Relaxed structures: CoPt6Al

In CoPt6Al, every Pt atom was replaced by Pd, Ag or Au. Each began in the structure of CoPt6Al, and the atoms and the lattice relaxed within its symmetry.

CoPt6Al (P4/mmm), spin-polarized, relaxed in PBEsol (VASP):
{"group": "P4/mmm", "cell": {"a": 3.852, "c": 7.72}, "sites": [["Al", "1b", 0, 0, 0.5], ["Co", "1a", 0, 0, 0], ["Pt", "1c", 0.5, 0.5, 0], ["Pt", "1d", 0.5, 0.5, 0.5], ["Pt", "4i", 0, 0.5, 0.2473]]}

CoPd6Al (P4/mmm), spin-polarized, not the ground state, relaxed in PBEsol (VASP):
{"group": "P4/mmm", "cell": {"a": 3.82, "c": 7.664}, "sites": [["Al", "1b", 0, 0, 0.5], ["Co", "1a", 0, 0, 0], ["Pd", "1c", 0.5, 0.5, 0], ["Pd", "1d", 0.5, 0.5, 0.5], ["Pd", "4i", 0, 0.5, 0.2469]]}

CoAg6Al (P4/mmm), spin-polarized, not the ground state, relaxed in r2SCAN (VASP):
{"group": "P4/mmm", "cell": {"a": 4.103, "c": 7.8}, "sites": [["Ag", "1c", 0.5, 0.5, 0], ["Ag", "1d", 0.5, 0.5, 0.5], ["Ag", "4i", 0, 0.5, 0.2479], ["Al", "1b", 0, 0, 0.5], ["Co", "1a", 0, 0, 0]]}

CoAg6Al (P4/mmm), spin-polarized, not the ground state, relaxed in PBEsol (VASP):
{"group": "P4/mmm", "cell": {"a": 4.048, "c": 7.677}, "sites": [["Ag", "1c", 0.5, 0.5, 0], ["Ag", "1d", 0.5, 0.5, 0.5], ["Ag", "4i", 0, 0.5, 0.2454], ["Al", "1b", 0, 0, 0.5], ["Co", "1a", 0, 0, 0]]}

CoAg6Al (P4/mmm), held on the lattice of CoPt6Al, spin-polarized, relaxed in r2SCAN (VASP):
{"group": "P4/mmm", "cell": {"a": 3.877, "c": 7.777}, "sites": [["Ag", "1c", 0.5, 0.5, 0], ["Ag", "1d", 0.5, 0.5, 0.5], ["Ag", "4i", 0, 0.5, 0.2482], ["Al", "1b", 0, 0, 0.5], ["Co", "1a", 0, 0, 0]]}

CoAg6Al (P4/mmm), held on the lattice of CoPt6Al, spin-polarized, relaxed in PBEsol (VASP):
{"group": "P4/mmm", "cell": {"a": 3.852, "c": 7.72}, "sites": [["Ag", "1c", 0.5, 0.5, 0], ["Ag", "1d", 0.5, 0.5, 0.5], ["Ag", "4i", 0, 0.5, 0.2461], ["Al", "1b", 0, 0, 0.5], ["Co", "1a", 0, 0, 0]]}
